Crystal record: LuScH2Br4 (P-3m1)

This crystal was built from LuHBr2 (P63/mmc) by making a 2 + 2 superlattice of Lu and Sc (0001) planes (on the ordered crystal's own axes).

How was it computed?
r2SCAN+D3(BJ): meta-GGA DFT (VASP), gave the structure
HSE06+D3(BJ): hybrid DFT (VASP), at the r2SCAN+D3(BJ) geometry

Computing times, on virtual CPUs of a shared Intel Xeon server
Method | k-points | One run
r2SCAN+D3(BJ) (VASP) | 9×9×1 | not given
r2SCAN+D3(BJ) (GPAW) | 9×9×1 | 51 min on 8 CPUs
MS0 (VASP) | 9×9×1 | not given
TASK (GPAW) | 9×9×1 | 17 min on 4 CPUs
HSEsol (VASP) | 5×5×1 | not given
HSE06+D3(BJ) (VASP) | 5×5×1 | not given
HSE06+BSE (VASP) | 9×9×1 | not given
One run is the wall time to compute the 16-atom cell from scratch, at fixed geometry with those k-points, plus any analysis of its bands, orbitals and charges, which differs between methods. The time of a method with +BSE in its name includes its semilocal bands and screening, but not the run whose gap it borrows.

The formation energy's elemental references include the Br2 molecule.

What does the calculation predict?
Band gap (eV): r2SCAN+D3(BJ) gives 2.96, HSE06+D3(BJ) gives 3.69
Formation energy (eV/atom): r2SCAN+D3(BJ) gives −1.742
Volume per atom (Å³): r2SCAN+D3(BJ) gives 20.14

In r2SCAN+D3(BJ) the gap is nearly direct in this ordered cell; the valence edge is mainly Br p and H s; the conduction edge is mainly Sc d. The machine-learned potential PET-OMAD-S+D3(BJ) disagrees on the volume per atom, giving 18.52 Å³.

What is known of its stability?
At 0 K, the machine-learned potential PET-OMAD-S+D3(BJ) finds no imaginary vibration in a supercell of 64 atoms.

Where are the atoms?
The crystal is trigonal (P-3m1). Its primitive cell in POSCAR format:
LuScH2Br4
1.0
3.6565 0 0
-1.8282 3.1666 0
0 0 27.835
H Br Sc Lu
4 8 2 2
Direct
0.6667 0.3333 0.1267
0.6667 0.3333 0.6236
0.3333 0.6667 0.3733
0.3333 0.6667 0.8764
0.6667 0.3333 0.308
0.6667 0.3333 0.8078
0.3333 0.6667 0.192
0.3333 0.6667 0.6922
0.3333 0.6667 0.0613
0.3333 0.6667 0.5549
0.6667 0.3333 0.4387
0.6667 0.3333 0.9451
0 0 0.1267
0 0 0.3733
0 0 0.6236
0 0 0.8764